Relaxed structures: K2BaSnI6

In K2BaSnI6, one K atom in 6 (site 1 of 2) was replaced by Ca, Rb or Cs. All runs used one cell of 30 atoms, in which the atoms and the lattice relaxed.

K2BaSnI6 (R3), relaxed in r2SCAN (VASP):
{"group": "R3", "cell": {"a": 8.697, "c": 22.505}, "sites": [["Ba", "3a", 0, 0, 0.7966], ["I", "9b", 0.0033, 0.3797, 0.5602], ["I", "9b", 0.0223, 0.7238, 0.3888], ["K", "3a", 0, 0, 0.5044], ["K", "3a", 0, 0, 0.9997], ["Sn", "3a", 0, 0, 0.3007]]}

K2BaSnI6 (R3), relaxed in PBEsol (VASP):
{"group": "R3", "cell": {"a": 8.62, "c": 21.992}, "sites": [["Ba", "3a", 0, 0, 0.7953], ["I", "9b", 0.0059, 0.3842, 0.5597], ["I", "9b", 0.0238, 0.7273, 0.3888], ["K", "3a", 0, 0, 0.0017], ["K", "3a", 0, 0, 0.5065], ["Sn", "3a", 0, 0, 0.2995]]}

Ca substituting for K (site 1 of 2) in K2BaSnI6 (R3), 1 in 6, spin-polarized, relaxed in r2SCAN (VASP):
30
Lattice="-8.657 0 0 -4.3285 -7.4972 0 0 0 22.4953" pbc="T T T"
Ca 0 0 0.104
I -3.058 -4.974 1.344
I -7.107 -2.362 1.344
I -2.821 -0.161 1.344
Ba -8.657 -4.998 2.905
K -4.329 -2.499 3.568
I -10.211 -7.22 5.143
I -5.956 -5.233 5.143
I -9.804 -2.541 5.143
Sn 0 0 6.682
K -8.657 -4.998 7.469
I -3.2 -5.28 8.772
I -7.301 -2.085 8.772
I -2.484 -0.132 8.772
Ba -4.329 -2.499 10.343
K 0 0 11.316
I -9.69 -7.495 12.606
I -5.978 -4.644 12.606
I -10.303 -2.855 12.606
Sn -8.657 -4.998 14.232
K -4.329 -2.499 14.95
I -7.284 -7.124 16.306
I -11.184 -5.124 16.306
I -7.503 -2.746 16.306
Ba 0 0 17.945
K -8.657 -4.998 18.762
I -10.524 -7.42 20.431
I -5.626 -5.404 20.431
I -9.821 -2.17 20.431
Sn -4.329 -2.499 20.624

Ca substituting for K (site 1 of 2) in K2BaSnI6 (R3), 1 in 6, spin-polarized, relaxed in PBEsol (VASP):
30
Lattice="-8.5819 0 0 -4.2909 -7.4321 0 0 0 21.8684" pbc="T T T"
Ca 0 0 0.136
I -3.041 -4.862 1.24
I -6.981 -2.368 1.24
I -2.851 -0.202 1.24
Ba -8.582 -4.955 2.737
K -4.291 -2.477 3.529
I -10.127 -7.102 4.938
I -5.949 -5.22 4.938
I -9.669 -2.543 4.938
Sn 0 0 6.458
K -8.582 -4.955 7.278
I -3.205 -5.249 8.497
I -7.234 -2.032 8.497
I -2.434 -0.151 8.497
Ba -4.291 -2.477 10.028
K 0 0 11.05
I -5.912 -4.567 12.24
I -1.671 -2.836 12.24
I -5.29 -0.029 12.24
Sn -8.582 -4.955 13.831
K -4.291 -2.477 14.601
I -7.209 -7.015 15.854
I -11.052 -5.113 15.854
I -7.484 -2.736 15.854
Ba 0 0 17.458
K -8.582 -4.955 18.324
I -10.451 -7.393 19.894
I -5.535 -5.354 19.894
I -9.759 -2.117 19.894
Sn -4.291 -2.477 20.292

Rb substituting for K (site 1 of 2) in K2BaSnI6 (R3), 1 in 6, relaxed in r2SCAN (VASP):
30
Lattice="-8.7416 0 0 -4.3708 -7.5704 0 0 0 22.4462" pbc="T T T"
Rb 0 0 0.13
I -2.837 -4.485 1.197
I -6.837 -2.871 1.197
I -3.439 -0.214 1.197
Ba -8.742 -5.047 2.998
K -4.371 -2.523 3.803
I -10.369 -7.244 5.131
I -6.025 -5.358 5.131
I -9.83 -2.539 5.131
Sn 0 0 6.794
K -8.742 -5.047 7.522
I -3.256 -5.324 8.759
I -7.354 -2.089 8.759
I -2.503 -0.158 8.759
Ba -4.371 -2.523 10.399
K 0 0 11.37
I -5.996 -4.686 12.573
I -1.685 -2.85 12.573
I -5.431 -0.034 12.573
Sn -8.742 -5.047 14.22
K -4.371 -2.523 14.975
I -7.347 -7.125 16.193
I -11.239 -5.216 16.193
I -7.639 -2.8 16.193
Ba 0 0 17.832
K -8.742 -5.047 18.822
I -5.404 -5.054 19.982
I -1.663 -2.153 19.982
I -6.046 -0.363 19.982
Sn -4.371 -2.523 21.637

Rb substituting for K (site 1 of 2) in K2BaSnI6 (R3), 1 in 6, relaxed in PBEsol (VASP):
30
Lattice="-8.6563 0 0 -4.3281 -7.4966 0 0 0 21.9474" pbc="T T T"
Rb 0 0 0.149
I -2.819 -4.426 1.17
I -6.752 -2.842 1.17
I -3.414 -0.228 1.17
Ba -8.656 -4.998 2.903
K -4.328 -2.499 3.762
I -10.261 -7.142 5.012
I -5.997 -5.315 5.012
I -9.711 -2.536 5.012
Sn 0 0 6.615
K -8.656 -4.998 7.399
I -3.244 -5.286 8.568
I -7.284 -2.044 8.568
I -2.456 -0.166 8.568
Ba -4.328 -2.499 10.139
K 0 0 11.16
I -5.933 -4.61 12.283
I -1.697 -2.833 12.283
I -5.354 -0.053 12.283
Sn -8.656 -4.998 13.875
K -4.328 -2.499 14.683
I -7.281 -7.033 15.837
I -11.106 -5.171 15.837
I -7.581 -2.789 15.837
Ba 0 0 17.4
K -8.656 -4.998 18.448
I -5.327 -5.026 19.524
I -1.641 -2.1 19.524
I -6.017 -0.371 19.524
Sn -4.328 -2.499 21.131

Cs substituting for K (site 1 of 2) in K2BaSnI6 (R3), 1 in 6, relaxed in r2SCAN (VASP):
30
Lattice="-8.7824 0 0 -4.3912 -7.6058 0 0 0 22.3917" pbc="T T T"
Cs 0 0 0.378
I -2.678 -4.321 1.131
I -6.794 -3.126 1.131
I -3.701 -0.159 1.131
Ba -8.782 -5.071 3.065
K -4.391 -2.535 3.741
I -10.422 -7.304 5.146
I -6.029 -5.374 5.146
I -9.897 -2.534 5.146
Sn 0 0 6.825
K -8.782 -5.071 7.539
I -3.263 -5.362 8.766
I -7.404 -2.099 8.766
I -2.507 -0.144 8.766
Ba -4.391 -2.535 10.374
K 0 0 11.387
I -6.015 -4.701 12.539
I -1.704 -2.859 12.539
I -5.455 -0.046 12.539
Sn -8.782 -5.071 14.176
K -4.391 -2.535 14.954
I -7.392 -7.145 16.136
I -11.274 -5.237 16.136
I -7.681 -2.829 16.136
Ba 0 0 17.736
K -8.782 -5.071 18.802
I -5.393 -5.076 19.865
I -1.69 -2.132 19.865
I -6.091 -0.398 19.865
Sn -4.391 -2.535 21.491

Cs substituting for K (site 1 of 2) in K2BaSnI6 (R3), 1 in 6, relaxed in PBEsol (VASP):
30
Lattice="-8.6841 0 0 -4.342 -7.5206 0 0 0 21.9364" pbc="T T T"
Cs 0 0 0.348
I -2.668 -4.279 1.109
I -6.713 -3.07 1.109
I -3.645 -0.172 1.109
Ba -8.684 -5.014 2.982
K -4.342 -2.507 3.698
I -10.293 -7.195 5.045
I -5.991 -5.317 5.045
I -9.768 -2.53 5.045
Sn 0 0 6.658
K -8.684 -5.014 7.432
I -3.243 -5.316 8.596
I -7.324 -2.054 8.596
I -2.459 -0.151 8.596
Ba -4.342 -2.507 10.133
K 0 0 11.195
I -5.948 -4.617 12.273
I -1.711 -2.843 12.273
I -5.366 -0.061 12.273
Sn -8.684 -5.014 13.855
K -4.342 -2.507 14.682
I -7.309 -7.046 15.809
I -11.132 -5.188 15.809
I -7.611 -2.807 15.809
Ba 0 0 17.349
K -8.684 -5.014 18.446
I -5.317 -5.04 19.458
I -1.66 -2.084 19.458
I -6.049 -0.396 19.458
Sn -4.342 -2.507 21.041
